Hexagonal Eu2OsFe3 from first principles

The starting structure is that of Sc2RuFe3 (P63/mmc), with Sc replaced by Eu, and Ru replaced by Os.

Method
VASP relaxed the atoms and the lattice in PBE+U, with PBE PAW potentials (Fe_pv, Eu, Os), a 520 eV cutoff, Gaussian smearing of 0.1 eV, U = 6 eV on Eu f and 6×6×3 k-points along the computed cell's own vectors. The spins are collinear and spin–orbit coupling is left out, so no moment has an orbital part. An atom's moment is the part within a sphere round it, so the atoms' moments needn't add up to the cell's. In a test, such moments on V to Ni lay typically 0.2 to 0.4 μB from measured ordered moments. In a test, a search of spin orders like the one below ended with antiparallel spins for three in four known antiferromagnets, and with parallel ones for seven in eight ferromagnets.

Computing times, on virtual CPUs of a shared server
Method | k-points | Work | Runs | Total CPU time
PBE+U (VASP) | 6×6×3 | 1 cell of 12 atoms, relaxed | 8 | 39 h
A total includes any relaxation, mostly from another method's geometry, and further runs for band edges, spin states, other properties or references, whose cells and meshes can differ.

The PBE+U formation energy is against the pure elements, each relaxed by the same method, and has no fitted corrections. In a test on known compounds, such values lay typically 0.05 eV per atom from measured enthalpies, and over 0.18 in one case of ten.

Results
Property | Method and value
Net spin moment of the 12-atom cell | PBE+U gives 13.56 μB
Formation energy | PBE+U gives 0.317 eV/atom
Volume | PBE+U gives 18.11 Å³ per atom

In PBE+U the state given has antiparallel spins that don't cancel, and no gap or one of under 0.1 eV. Its spins started with sizes of 3 μB on Fe and 7 μB on Eu. The crystal was first relaxed from a start with the spin of Eu opposed to those of the 3d metals, and one other pattern of signs was then tried at that geometry. The first state is the one given. The other had parallel spins, with a net moment of 42.17 μB for this cell, and lay 100 meV per atom of Eu or Fe above it. An order that wasn't tried may lie lower. The relaxation kept the symmetry of the atoms and their starting spins. Any distortions of under 0.02 Å were then averaged out.

As the formation energy is positive, the crystal is unstable against its elements in this method.

Structure
The crystal is hexagonal, P63/mmc (No. 194), with a = 5.387 Å, c = 8.648 Å. These and the sites are of the conventional cell, and the computed one has 12 atoms.

Element | Site | Position | Spin moment in PBE+U (μB)
Fe | 6h | 0.3154, 0.1577, 1/4 | −2.46
Eu | 4f | 1/3, 2/3, 0.0613 | 6.76
Os | 2a | 0, 0, 0 | −0.46